Relaxed structures: Zr2TiSSe5

A uniaxial stress strained Zr2TiSSe5 along [010]. Positive strain is tensile. Indices refer to the conventional cell of the ordered crystal (Cm). The atoms and the rest of the lattice relaxed, so that the only stress is the imposed one.

Zr2TiSSe5 (Cm), relaxed in r2SCAN+D3(BJ) (VASP):
{"group": "Cm", "cell": {"a": 13.756, "b": 3.691, "c": 8.79, "beta": 105.78}, "sites": [["S", "2a", 0.1509, 0, 0.531], ["Se", "2a", 0.023, 0.5, 0.7943], ["Se", "2a", 0.1966, 0, 0.1339], ["Se", "2a", 0.299, 0.5, 0.8506], ["Se", "2a", 0.3665, 0.5, 0.482], ["Se", "2a", 0.4685, 0, 0.2037], ["Ti", "2a", 0.3307, 0, 0.665], ["Zr", "2a", 0.1688, 0.5, 0.3411], ["Zr", "2a", 0.496, 0.5, 0.9984]]}

Zr2TiSSe5 (Cm), -1% uniaxial strain along [010], relaxed in r2SCAN+D3(BJ) (VASP):
{"group": "Cm", "cell": {"a": 13.765, "b": 3.654, "c": 8.825, "beta": 105.85}, "sites": [["S", "2a", 0.1507, 0, 0.5314], ["Se", "2a", 0.0232, 0.5, 0.7941], ["Se", "2a", 0.1967, 0, 0.1339], ["Se", "2a", 0.2989, 0.5, 0.8506], ["Se", "2a", 0.3666, 0.5, 0.4819], ["Se", "2a", 0.4684, 0, 0.2039], ["Ti", "2a", 0.3307, 0, 0.6649], ["Zr", "2a", 0.1687, 0.5, 0.341], ["Zr", "2a", 0.4961, 0.5, 0.9983]]}

Zr2TiSSe5 (Cm), -1% uniaxial strain along [010], relaxed in PBE+D3(BJ) (VASP):
{"group": "Cm", "cell": {"a": 13.474, "b": 3.604, "c": 8.664, "beta": 105.33}, "sites": [["S", "2a", 0.1471, 0, 0.5357], ["Se", "2a", 0.0274, 0.5, 0.7894], ["Se", "2a", 0.2006, 0, 0.1304], ["Se", "2a", 0.2954, 0.5, 0.8549], ["Se", "2a", 0.3701, 0.5, 0.478], ["Se", "2a", 0.4645, 0, 0.2074], ["Ti", "2a", 0.3304, 0, 0.6649], ["Zr", "2a", 0.1683, 0.5, 0.3418], ["Zr", "2a", 0.4962, 0.5, 0.9975]]}

Zr2TiSSe5 (Cm), +1% uniaxial strain along [010], relaxed in r2SCAN+D3(BJ) (VASP):
{"group": "Cm", "cell": {"a": 13.752, "b": 3.728, "c": 8.759, "beta": 105.74}, "sites": [["S", "2a", 0.1512, 0, 0.5305], ["Se", "2a", 0.0227, 0.5, 0.7946], ["Se", "2a", 0.1964, 0, 0.1341], ["Se", "2a", 0.2991, 0.5, 0.8504], ["Se", "2a", 0.3663, 0.5, 0.4822], ["Se", "2a", 0.4688, 0, 0.2035], ["Ti", "2a", 0.3306, 0, 0.6651], ["Zr", "2a", 0.1689, 0.5, 0.3411], ["Zr", "2a", 0.496, 0.5, 0.9985]]}

Zr2TiSSe5 (Cm), +1% uniaxial strain along [010], relaxed in PBE+D3(BJ) (VASP):
{"group": "Cm", "cell": {"a": 13.462, "b": 3.677, "c": 8.6, "beta": 105.2}, "sites": [["S", "2a", 0.1474, 0, 0.5347], ["Se", "2a", 0.027, 0.5, 0.7901], ["Se", "2a", 0.2003, 0, 0.1309], ["Se", "2a", 0.2956, 0.5, 0.8544], ["Se", "2a", 0.3698, 0.5, 0.4784], ["Se", "2a", 0.4648, 0, 0.2068], ["Ti", "2a", 0.3304, 0, 0.665], ["Zr", "2a", 0.1684, 0.5, 0.342], ["Zr", "2a", 0.4962, 0.5, 0.9977]]}

Zr2TiSSe5 (Cm), +2% uniaxial strain along [010], relaxed in r2SCAN+D3(BJ) (VASP):
{"group": "Cm", "cell": {"a": 13.747, "b": 3.765, "c": 8.726, "beta": 105.7}, "sites": [["S", "2a", 0.1514, 0, 0.5302], ["Se", "2a", 0.0225, 0.5, 0.7949], ["Se", "2a", 0.1962, 0, 0.1343], ["Se", "2a", 0.2992, 0.5, 0.8504], ["Se", "2a", 0.3662, 0.5, 0.4824], ["Se", "2a", 0.469, 0, 0.2034], ["Ti", "2a", 0.3305, 0, 0.665], ["Zr", "2a", 0.169, 0.5, 0.3411], ["Zr", "2a", 0.4959, 0.5, 0.9984]]}

Zr2TiSSe5 (Cm), +2% uniaxial strain along [010], relaxed in PBE+D3(BJ) (VASP):
{"group": "Cm", "cell": {"a": 13.458, "b": 3.714, "c": 8.567, "beta": 105.15}, "sites": [["S", "2a", 0.1476, 0, 0.5342], ["Se", "2a", 0.0268, 0.5, 0.7904], ["Se", "2a", 0.2001, 0, 0.1311], ["Se", "2a", 0.2958, 0.5, 0.8542], ["Se", "2a", 0.3697, 0.5, 0.4786], ["Se", "2a", 0.465, 0, 0.2066], ["Ti", "2a", 0.3303, 0, 0.665], ["Zr", "2a", 0.1685, 0.5, 0.342], ["Zr", "2a", 0.4962, 0.5, 0.9977]]}

Zr2TiSSe5 (Cm), +2% uniaxial strain along [010], other dimensions held, relaxed in r2SCAN+D3(BJ) (VASP):
{"group": "Cm", "cell": {"a": 13.759, "b": 3.765, "c": 8.792, "beta": 105.79}, "sites": [["S", "2a", 0.1514, 0, 0.5288], ["Se", "2a", 0.0223, 0.5, 0.7961], ["Se", "2a", 0.1961, 0, 0.1353], ["Se", "2a", 0.2992, 0.5, 0.8489], ["Se", "2a", 0.3662, 0.5, 0.4834], ["Se", "2a", 0.4689, 0, 0.202], ["Ti", "2a", 0.3307, 0, 0.6653], ["Zr", "2a", 0.1692, 0.5, 0.3413], ["Zr", "2a", 0.496, 0.5, 0.9989]]}

Zr2TiSSe5 (Cm), +2% uniaxial strain along [010], other dimensions held, relaxed in PBE+D3(BJ) (VASP):
{"group": "Cm", "cell": {"a": 13.468, "b": 3.714, "c": 8.632, "beta": 105.26}, "sites": [["S", "2a", 0.1477, 0, 0.5328], ["Se", "2a", 0.0267, 0.5, 0.7919], ["Se", "2a", 0.2001, 0, 0.1323], ["Se", "2a", 0.2957, 0.5, 0.8529], ["Se", "2a", 0.3698, 0.5, 0.4799], ["Se", "2a", 0.465, 0, 0.2054], ["Ti", "2a", 0.3303, 0, 0.665], ["Zr", "2a", 0.1686, 0.5, 0.3419], ["Zr", "2a", 0.4961, 0.5, 0.9979]]}
